Relaxed structures: Cs2SeF2Cl4

A uniaxial stress strained Cs2SeF2Cl4 along [110]. Positive strain is tensile. Indices refer to the conventional cell of the ordered crystal (I4/mmm). The atoms and the rest of the lattice relaxed, so that the only stress is the imposed one.

Cs2SeF2Cl4 (I4/mmm), relaxed in WC (GPAW):
{"group": "I4/mmm", "cell": {"a": 7.086, "c": 10.143}, "sites": [["Cl", "8h", 0.242, 0.242, 0], ["Cs", "4d", 0, 0.5, 0.25], ["F", "4e", 0, 0, 0.1895], ["Se", "2a", 0, 0, 0]]}

Cs2SeF2Cl4 (I4/mmm), relaxed in r2SCAN+SOC (our DFT code):
{"group": "I4/mmm", "cell": {"a": 7.124, "c": 10.305}, "sites": [["Cl", "8h", 0.2419, 0.2419, 0], ["Cs", "4d", 0, 0.5, 0.25], ["F", "4e", 0, 0, 0.186], ["Se", "2a", 0, 0, 0]]}

Cs2SeF2Cl4 (I4/mmm), relaxed in LDA (SIESTA):
{"group": "I4/mmm", "cell": {"a": 6.641, "c": 9.82}, "sites": [["Cl", "8h", 0.2423, 0.2423, 0.5], ["Cs", "4d", 0, 0.5, 0.25], ["F", "4e", 0, 0, 0.1992], ["Se", "2a", 0, 0, 0]]}

Cs2SeF2Cl4 (I4/mmm), +0.75% uniaxial strain along [110], relaxed in r2SCAN (our DFT code):
{"group": "Fmmm", "cell": {"a": 10.058, "b": 10.15, "c": 10.283}, "sites": [["Cl", "8g", 0.2423, 0, 0], ["Cl", "8h", 0, 0.2402, 0], ["Cs", "8f", 0.25, 0.25, 0.25], ["F", "8i", 0, 0, 0.1863], ["Se", "4a", 0, 0, 0]]}

Cs2SeF2Cl4 (I4/mmm), +0.75% uniaxial strain along [110], relaxed in PBEsol (our DFT code):
{"group": "Fmmm", "cell": {"a": 9.979, "b": 10.066, "c": 10.132}, "sites": [["Cl", "8g", 0.2428, 0, 0], ["Cl", "8h", 0, 0.2408, 0], ["Cs", "8f", 0.25, 0.25, 0.25], ["F", "8i", 0, 0, 0.1894], ["Se", "4a", 0, 0, 0]]}

Cs2SeF2Cl4 (I4/mmm), +0.75% uniaxial strain along [110], relaxed in r2SCAN+SOC (our DFT code):
{"group": "Fmmm", "cell": {"a": 10.057, "b": 10.15, "c": 10.284}, "sites": [["Cl", "8g", 0.2423, 0, 0], ["Cl", "8h", 0, 0.2402, 0], ["Cs", "8f", 0.25, 0.25, 0.25], ["F", "8i", 0, 0, 0.1863], ["Se", "4a", 0, 0, 0]]}

Cs2SeF2Cl4 (I4/mmm), +0.75% uniaxial strain along [110], relaxed in LDA (SIESTA):
{"group": "Fmmm", "cell": {"a": 9.344, "b": 9.462, "c": 9.812}, "sites": [["Cl", "8g", 0.2409, 0, 0.5], ["Cl", "8h", 0, 0.2441, 0.5], ["Cs", "8f", 0.25, 0.25, 0.25], ["F", "8i", 0, 0, 0.1993], ["Se", "4a", 0, 0, 0]]}

Cs2SeF2Cl4 (I4/mmm), +1.5% uniaxial strain along [110], relaxed in r2SCAN (our DFT code):
{"group": "Fmmm", "cell": {"a": 10.042, "b": 10.226, "c": 10.263}, "sites": [["Cl", "8g", 0.2427, 0, 0], ["Cl", "8h", 0, 0.2386, 0], ["Cs", "8f", 0.25, 0.25, 0.25], ["F", "8i", 0, 0, 0.1865], ["Se", "4a", 0, 0, 0]]}

Cs2SeF2Cl4 (I4/mmm), +1.5% uniaxial strain along [110], relaxed in PBEsol (our DFT code):
{"group": "Fmmm", "cell": {"a": 9.968, "b": 10.108, "c": 10.141}, "sites": [["Cl", "8g", 0.2431, 0, 0], ["Cl", "8i", 0, 0, 0.2392], ["Cs", "8f", 0.25, 0.25, 0.25], ["F", "8h", 0, 0.1898, 0], ["Se", "4a", 0, 0, 0]]}

Cs2SeF2Cl4 (I4/mmm), +1.5% uniaxial strain along [110], relaxed in r2SCAN+SOC (our DFT code):
{"group": "Fmmm", "cell": {"a": 10.04, "b": 10.226, "c": 10.263}, "sites": [["Cl", "8g", 0.2428, 0, 0], ["Cl", "8h", 0, 0.2386, 0], ["Cs", "8f", 0.25, 0.25, 0.25], ["F", "8i", 0, 0, 0.1866], ["Se", "4a", 0, 0, 0]]}

Cs2SeF2Cl4 (I4/mmm), +1.5% uniaxial strain along [110], relaxed in HSE06 (our DFT code):
{"group": "Fmmm", "cell": {"a": 10.281, "b": 10.302, "c": 10.455}, "sites": [["Cl", "8g", 0.2355, 0, 0], ["Cl", "8i", 0, 0, 0.2319], ["Cs", "8f", 0.25, 0.25, 0.25], ["F", "8h", 0, 0.1842, 0], ["Se", "4a", 0, 0, 0]]}

Cs2SeF2Cl4 (I4/mmm), +1.5% uniaxial strain along [110], relaxed in LDA (SIESTA):
{"group": "Fmmm", "cell": {"a": 9.307, "b": 9.533, "c": 9.8}, "sites": [["Cl", "8g", 0.2397, 0, 0.5], ["Cl", "8h", 0, 0.2459, 0.5], ["Cs", "8f", 0.25, 0.25, 0.25], ["F", "8i", 0, 0, 0.1994], ["Se", "4a", 0, 0, 0]]}

Cs2SeF2Cl4 (I4/mmm), +2.25% uniaxial strain along [110], relaxed in r2SCAN (our DFT code):
{"group": "Fmmm", "cell": {"a": 10.027, "b": 10.241, "c": 10.301}, "sites": [["Cl", "8g", 0.2431, 0, 0], ["Cl", "8i", 0, 0, 0.237], ["Cs", "8f", 0.25, 0.25, 0.25], ["F", "8h", 0, 0.1868, 0], ["Se", "4a", 0, 0, 0]]}

Cs2SeF2Cl4 (I4/mmm), +2.25% uniaxial strain along [110], relaxed in PBEsol (our DFT code):
{"group": "Fmmm", "cell": {"a": 9.957, "b": 10.091, "c": 10.216}, "sites": [["Cl", "8g", 0.2433, 0, 0], ["Cl", "8i", 0, 0, 0.2376], ["Cs", "8f", 0.25, 0.25, 0.25], ["F", "8h", 0, 0.19, 0], ["Se", "4a", 0, 0, 0]]}

Cs2SeF2Cl4 (I4/mmm), +2.25% uniaxial strain along [110], relaxed in WC (GPAW):
{"group": "Fmmm", "cell": {"a": 9.996, "b": 10.074, "c": 10.246}, "sites": [["Cl", "8g", 0.2427, 0, 0], ["Cl", "8i", 0, 0, 0.2371], ["Cs", "8f", 0.25, 0.25, 0.25], ["F", "8h", 0, 0.1905, 0], ["Se", "4a", 0, 0, 0]]}

Cs2SeF2Cl4 (I4/mmm), +2.25% uniaxial strain along [110], relaxed in r2SCAN+SOC (our DFT code):
{"group": "Fmmm", "cell": {"a": 10.027, "b": 10.242, "c": 10.301}, "sites": [["Cl", "8g", 0.2432, 0, 0], ["Cl", "8i", 0, 0, 0.237], ["Cs", "8f", 0.25, 0.25, 0.25], ["F", "8h", 0, 0.1869, 0], ["Se", "4a", 0, 0, 0]]}

Cs2SeF2Cl4 (I4/mmm), +2.25% uniaxial strain along [110], relaxed in HSE06 (our DFT code):
{"group": "Fmmm", "cell": {"a": 10.269, "b": 10.279, "c": 10.532}, "sites": [["Cl", "8g", 0.2358, 0, 0], ["Cl", "8i", 0, 0, 0.2303], ["Cs", "8f", 0.25, 0.25, 0.25], ["F", "8h", 0, 0.1845, 0], ["Se", "4a", 0, 0, 0]]}

Cs2SeF2Cl4 (I4/mmm), +2.25% uniaxial strain along [110], relaxed in LDA (SIESTA):
{"group": "Fmmm", "cell": {"a": 9.274, "b": 9.603, "c": 9.788}, "sites": [["Cl", "8g", 0.2387, 0, 0.5], ["Cl", "8h", 0, 0.2476, 0.5], ["Cs", "8f", 0.25, 0.25, 0.25], ["F", "8i", 0, 0, 0.1996], ["Se", "4a", 0, 0, 0]]}

Cs2SeF2Cl4 (I4/mmm), +2.25% uniaxial strain along [110], other dimensions held, relaxed in r2SCAN (our DFT code):
{"group": "Fmmm", "cell": {"a": 10.075, "b": 10.301, "c": 10.306}, "sites": [["Cl", "8g", 0.2421, 0, 0], ["Cl", "8h", 0, 0.237, 0], ["Cs", "8f", 0.25, 0.25, 0.25], ["F", "8i", 0, 0, 0.1857], ["Se", "4a", 0, 0, 0]]}

Cs2SeF2Cl4 (I4/mmm), +2.25% uniaxial strain along [110], other dimensions held, relaxed in PBEsol (our DFT code):
{"group": "Fmmm", "cell": {"a": 9.991, "b": 10.155, "c": 10.216}, "sites": [["Cl", "8g", 0.2426, 0, 0], ["Cl", "8i", 0, 0, 0.2376], ["Cs", "8f", 0.25, 0.25, 0.25], ["F", "8h", 0, 0.1888, 0], ["Se", "4a", 0, 0, 0]]}

Cs2SeF2Cl4 (I4/mmm), +2.25% uniaxial strain along [110], other dimensions held, relaxed in r2SCAN+SOC (our DFT code):
{"group": "Fmmm", "cell": {"a": 10.075, "b": 10.301, "c": 10.306}, "sites": [["Cl", "8g", 0.2421, 0, 0], ["Cl", "8h", 0, 0.237, 0], ["Cs", "8f", 0.25, 0.25, 0.25], ["F", "8i", 0, 0, 0.1857], ["Se", "4a", 0, 0, 0]]}

Cs2SeF2Cl4 (I4/mmm), +2.25% uniaxial strain along [110], other dimensions held, relaxed in HSE06 (our DFT code):
{"group": "Fmmm", "cell": {"a": 10.3, "b": 10.35, "c": 10.532}, "sites": [["Cl", "8g", 0.2351, 0, 0], ["Cl", "8i", 0, 0, 0.2302], ["Cs", "8f", 0.25, 0.25, 0.25], ["F", "8h", 0, 0.1834, 0], ["Se", "4a", 0, 0, 0]]}

Cs2SeF2Cl4 (I4/mmm), +2.25% uniaxial strain along [110], other dimensions held, relaxed in LDA (SIESTA):
{"group": "Fmmm", "cell": {"a": 9.392, "b": 9.603, "c": 9.819}, "sites": [["Cl", "8g", 0.2416, 0, 0.5], ["Cl", "8h", 0, 0.2472, 0.5], ["Cs", "8f", 0.25, 0.25, 0.25], ["F", "8i", 0, 0, 0.1988], ["Se", "4a", 0, 0, 0]]}
